Computed properties of SnZn3O4 (Imm2)

SnZn3O4 was derived from MgZn3O4 (Imm2; itself made from ZnO by substitution) by replacing Mg by Sn.

How was it computed?
VASP relaxed the cell in PBEsol, with PBE PAW potentials (O, Zn, Sn_d), a 520 eV cutoff, Gaussian smearing of 0.1 eV. That geometry also served for r2SCAN (VASP).

Computing times, on virtual CPUs of a shared server
Method | k-points | One run
PBEsol (VASP) | 12×12×12 | 2 min on 8 CPUs
r2SCAN (VASP) | 12×12×12 | 9.1 min on 16 CPUs
One run is the wall time to compute the 8-atom cell from scratch, at fixed geometry with those k-points, plus any analysis of its bands, orbitals and charges, which differs between methods.

An atom moved by 1.3 Å as the cell relaxed, so its bonds may not be those that it was built with. The cell's proportions changed by 39% as it relaxed. A machine-learned potential finds that this structure, once disturbed, distorts and gains at least 129 meV per atom.

What does the calculation predict?
Property | Method and value
Band gap (eV) | PBEsol gives 1.54, r2SCAN gives 1.93
Formation energy (eV/atom) | PBEsol gives −1.242
Volume per atom (Å³) | PBEsol gives 13.25
Harmonic-mean electron mass (m_e) | PBEsol gives 0.487, r2SCAN gives 0.488
Harmonic-mean hole mass (m_e) | PBEsol gives 0.80, r2SCAN gives 0.83

In PBEsol the gap is indirect; the conduction edge is mainly O p and Zn s. The machine-learned potential SevenNet-0 has no result, as it relaxes the crystal to another structure.

Where are the atoms?
data_SnZn3O4
_symmetry_space_group_name_H-M 'Imm2'
_symmetry_Int_Tables_number 44
_cell_length_a 3.739
_cell_length_b 7.767
_cell_length_c 7.3
_cell_angle_alpha 90
_cell_angle_beta 90
_cell_angle_gamma 90
loop_
_atom_site_label
_atom_site_fract_x
_atom_site_fract_y
_atom_site_fract_z
O1 0 0 0.1824
O2 0 0.2426 0.7126
O3 0 0.5 0.348
Sn1 0.5 0 0.3175
Zn1 0 0.3121 0.16
Zn2 0 0 0.9068